Relaxed structures: HfTi3Si8

In HfTi3Si8, every Ti atom was replaced by Zr or Nb. Each began in the structure of HfTi3Si8, and the atoms and the lattice relaxed within its symmetry.

HfZr3Si8 (C222), held on the lattice of HfTi3Si8, relaxed in PBE (VASP):
{"group": "C222", "cell": {"a": 4.871, "b": 8.664, "c": 8.371}, "sites": [["Hf", "2a", 0, 0, 0], ["Si", "4i", 0, 0, 0.3425], ["Si", "4j", 0, 0.5, 0.1565], ["Si", "4k", 0.25, 0.25, 0.5927], ["Si", "4k", 0.25, 0.25, 0.907], ["Zr", "2c", 0, 0.5, 0.5], ["Zr", "4k", 0.25, 0.25, 0.2493]]}
